Relaxed structures: Co4Si

A uniaxial stress strained Co4Si along [001]. Positive strain is tensile. The atoms and the rest of the lattice relaxed, so that the only stress is the imposed one.

Co4Si (I4/m), spin-polarized, relaxed in r2SCAN:
{"group": "I4/m", "cell": {"a": 5.486, "c": 3.596}, "sites": [["Co", "8h", 0.103, 0.6972, 0.5], ["Si", "2a", 0, 0, 0]]}

Co4Si (I4/m), spin-polarized, relaxed in HSE06:
{"group": "I4/m", "cell": {"a": 5.537, "c": 3.732}, "sites": [["Co", "8h", 0.111, 0.6975, 0.5], ["Si", "2a", 0, 0, 0]]}

Co4Si (I4/m), -0.5% uniaxial strain along [001], spin-polarized, relaxed in r2SCAN:
{"group": "I4/m", "cell": {"a": 5.495, "c": 3.578}, "sites": [["Co", "8h", 0.1027, 0.6973, 0.5], ["Si", "2a", 0, 0, 0]]}

Co4Si (I4/m), -0.5% uniaxial strain along [001], spin-polarized, relaxed in PBEsol:
{"group": "I4/m", "cell": {"a": 5.444, "c": 3.465}, "sites": [["Co", "8h", 0.1012, 0.6971, 0.5], ["Si", "2a", 0, 0, 0]]}

Co4Si (I4/m), -0.5% uniaxial strain along [001], spin-polarized, relaxed in HSE06:
{"group": "I4/m", "cell": {"a": 5.548, "c": 3.713}, "sites": [["Co", "8h", 0.1106, 0.6977, 0.5], ["Si", "2a", 0, 0, 0]]}

Co4Si (I4/m), -1% uniaxial strain along [001], spin-polarized, relaxed in r2SCAN:
{"group": "I4/m", "cell": {"a": 5.506, "c": 3.56}, "sites": [["Co", "8h", 0.1024, 0.6975, 0.5], ["Si", "2a", 0, 0, 0]]}

Co4Si (I4/m), -1% uniaxial strain along [001], spin-polarized, relaxed in PBEsol:
{"group": "I4/m", "cell": {"a": 5.454, "c": 3.447}, "sites": [["Co", "8h", 0.101, 0.6973, 0.5], ["Si", "2a", 0, 0, 0]]}

Co4Si (I4/m), -1% uniaxial strain along [001], spin-polarized, relaxed in HSE06:
{"group": "I4/m", "cell": {"a": 5.558, "c": 3.694}, "sites": [["Co", "8h", 0.1102, 0.6979, 0.5], ["Si", "2a", 0, 0, 0]]}

Co4Si (I4/m), -1.5% uniaxial strain along [001], spin-polarized, relaxed in r2SCAN:
{"group": "I4/m", "cell": {"a": 5.516, "c": 3.542}, "sites": [["Co", "8h", 0.1021, 0.6976, 0.5], ["Si", "2a", 0, 0, 0]]}

Co4Si (I4/m), -1.5% uniaxial strain along [001], spin-polarized, relaxed in PBEsol:
{"group": "I4/m", "cell": {"a": 5.465, "c": 3.43}, "sites": [["Co", "8h", 0.1007, 0.6975, 0.5], ["Si", "2a", 0, 0, 0]]}

Co4Si (I4/m), -1.5% uniaxial strain along [001], spin-polarized, relaxed in HSE06:
{"group": "I4/m", "cell": {"a": 5.569, "c": 3.676}, "sites": [["Co", "8h", 0.1097, 0.6981, 0.5], ["Si", "2a", 0, 0, 0]]}

Co4Si (I4/m), -1.5% uniaxial strain along [001], other dimensions held, spin-polarized, relaxed in r2SCAN:
{"group": "I4/m", "cell": {"a": 5.486, "c": 3.542}, "sites": [["Co", "8h", 0.1021, 0.6976, 0.5], ["Si", "2a", 0, 0, 0]]}

Co4Si (I4/m), -1.5% uniaxial strain along [001], other dimensions held, spin-polarized, relaxed in PBEsol:
{"group": "I4/m", "cell": {"a": 5.435, "c": 3.43}, "sites": [["Co", "8h", 0.101, 0.6972, 0.5], ["Si", "2a", 0, 0, 0]]}

Co4Si (I4/m), -1.5% uniaxial strain along [001], other dimensions held, spin-polarized, relaxed in HSE06:
{"group": "I4/m", "cell": {"a": 5.538, "c": 3.676}, "sites": [["Co", "8h", 0.1098, 0.698, 0.5], ["Si", "2a", 0, 0, 0]]}
